Orthorhombic ScRhAs from first principles

The starting structure is a calculated one from the Alexandria database (agm002184218).

Method
VASP relaxed the cell in r2SCAN, with PBE PAW potentials (Sc_sv, As, Rh_pv), a 450 eV cutoff, Gaussian smearing of 0.1 eV. A copy was also relaxed with PBEsol (VASP) and the machine-learned potential PET-MAD-S 1.6.

Computing times, on virtual CPUs of a shared Intel Xeon server
Method | k-points | One run
r2SCAN (VASP) | 5×9×5 | not given
r2SCAN (GPAW) | 5×9×5 | 15 min on 8 CPUs
PBEsol (VASP) | 5×9×5 | not given
PET-MAD-S 1.6 | n/a | under 1 s on 1 CPU
One run is the wall time to compute the 12-atom cell from scratch, at fixed geometry with those k-points, plus any analysis of its bands, orbitals and charges, which differs between methods.

The density of states is a broadened average over interpolated bands, and can be 20% or more from the value at the Fermi level itself.

Structure
The crystal is orthorhombic (Pnma). Its primitive cell in POSCAR format:
ScRhAs
1.0
6.5487 0 0
0 3.9917 0
0 0 7.542
Sc As Rh
4 4 4
Direct
0.5287 0.25 0.685
0.4713 0.75 0.315
0.9713 0.75 0.185
0.0287 0.25 0.815
0.7652 0.25 0.3795
0.2348 0.75 0.6205
0.7348 0.75 0.8795
0.2652 0.25 0.1205
0.6529 0.25 0.0618
0.3471 0.75 0.9382
0.8471 0.75 0.5618
0.1529 0.25 0.4382

Properties
Property | r2SCAN | PBEsol | PET-MAD-S 1.6
Formation energy (eV/atom) | −1.215 | −1.155 | −1.248
Volume per atom (Å³) | 16.43 | 16.05 | 16.25
Bulk modulus (GPa) | n/a | n/a | 125
Density of states within 0.4 eV of E_F (states/eV per atom) | 0.58 | 0.61 | n/a

It has no band gap in r2SCAN, and the states at the Fermi level are mainly Rh d and Sc d.

Stability
At 0 K, PET-MAD-S 1.6 finds no imaginary vibration in a supercell of 48 atoms.